SnPb2Se2Te (P-3m1)

SnPb2Se2Te was derived from SnGe2Se2Te (P-3m1; itself made from GeSe by substitution) by replacing Ge by Pb.

Structure relaxed by PBEsol in the program VASP. Also run on that structure: RPBE (GPAW). Relaxed separately: the machine-learned potential SevenNet-l3i5.

Computing times, on virtual CPUs of a shared server
Method | k-points | One run
PBEsol (VASP) | 10×10×4 | not given
RPBE (GPAW) | 10×10×4 | 2 min on 2 CPUs
SevenNet-l3i5 | n/a | under 1 s on 1 CPU
One run is the wall time to compute the 6-atom cell from scratch, at fixed geometry with those k-points, plus any analysis of its bands, orbitals and charges, which differs between methods.

Spin-orbit coupling is left out of the properties listed below, though the crystal holds Pb and Te.

The crystal is trigonal (P-3m1). Its primitive cell in POSCAR format:
SnPb2Se2Te
1.0
4.3575 0 0
-2.1788 3.7737 0
0 0 10.6775
Pb Se Sn Te
2 2 1 1
Direct
0.3333 0.6667 0.8157
0.6667 0.3333 0.1843
0.6667 0.3333 0.6532
0.3333 0.6667 0.3468
0 0 0.5
0 0 0

Sn has 6 Se at 3.00 Å.

At 0 K, SevenNet-l3i5 finds no imaginary vibration in a supercell of 24 atoms.

Property | PBEsol | SevenNet-l3i5 | RPBE
Band gap (eV) | 0.00 | n/a | 0.10
Formation energy (eV/atom) | −0.442 | −0.469 | n/a
Volume per atom (Å³) | 29.26 | 30.89 | n/a
Bulk modulus (GPa) | n/a | 43 | n/a

It has no band gap in PBEsol.